Sn4GeS5 (I4)

This crystal was derived from Sn4GeTe5 (I4) by replacing Te by S.

The geometry is from HSE06 (420 eV cutoff) under symmetry constraints. Single-point runs followed with r2SCAN+rVV10. Values from r2SCAN and the machine-learned potential SevenNet-l3i5 follow a separate relaxation.

Computing times, on virtual CPUs of a shared AMD EPYC server
Method | k-points | One run
HSE06 | 5×5×5 | 96 s on 4 CPUs
r2SCAN | 5×5×5 | 73 s on 1 CPU
r2SCAN+rVV10 | 5×5×5 | 44 s on 1 CPU
DD-RSH-CAM | 3×3×3 | 67 s on 1 CPU
SevenNet-l3i5 | n/a | under 1 s on 1 CPU
One run is the wall time to compute the 10-atom cell from scratch, at fixed geometry with those k-points, plus any analysis of its bands, orbitals and charges, which differs between methods. One run of DD-RSH-CAM leaves out the run for its permittivity.

A machine-learned potential finds that this structure, once disturbed, distorts and gains at least 35 meV per atom. The formation energy's elemental references include the S8 molecule.

data_Sn4GeS5
_symmetry_space_group_name_H-M 'I4'
_symmetry_Int_Tables_number 79
_cell_length_a 9.129
_cell_length_b 9.129
_cell_length_c 5.802
_cell_angle_alpha 90
_cell_angle_beta 90
_cell_angle_gamma 90
loop_
_atom_site_label
_atom_site_fract_x
_atom_site_fract_y
_atom_site_fract_z
Ge1 0 0 0.4784
Sn1 0.3922 0.202 0.4911
S1 0 0 0.0525
S2 0.3957 0.2172 0.0259

Sn has 6 S at 2.70 to 3.11 Å; Ge has 6 S at 2.47 to 3.33 Å.

Property | Method and value
Band gap (eV) | HSE06 gives 0.66, r2SCAN gives 0.57, r2SCAN+rVV10 gives 0.55
Formation energy (eV/atom) | HSE06 gives −0.306, r2SCAN gives −0.361, SevenNet-l3i5 gives −0.373
Volume per atom (Å³) | HSE06 gives 24.18, r2SCAN gives 24.16, SevenNet-l3i5 gives 24.46
Harmonic-mean electron mass (m_e) | r2SCAN gives 0.247
Highest TO phonon at Γ (cm⁻¹) | SevenNet-l3i5 gives 209

In HSE06 the gap is nearly direct.

The polar vibrations of monochalcogenides of Ge, Sn or Pb are sensitive to the pseudopotential, the basis and, with a narrow gap or none, the k-mesh. Under one functional, two programs can differ on them by tens of cm⁻¹, and even on whether the cell is stable, so a difference between methods needn't come from the functional. At 0 K, PBEsol in a DFT program finds a vibration that is very soft or unstable.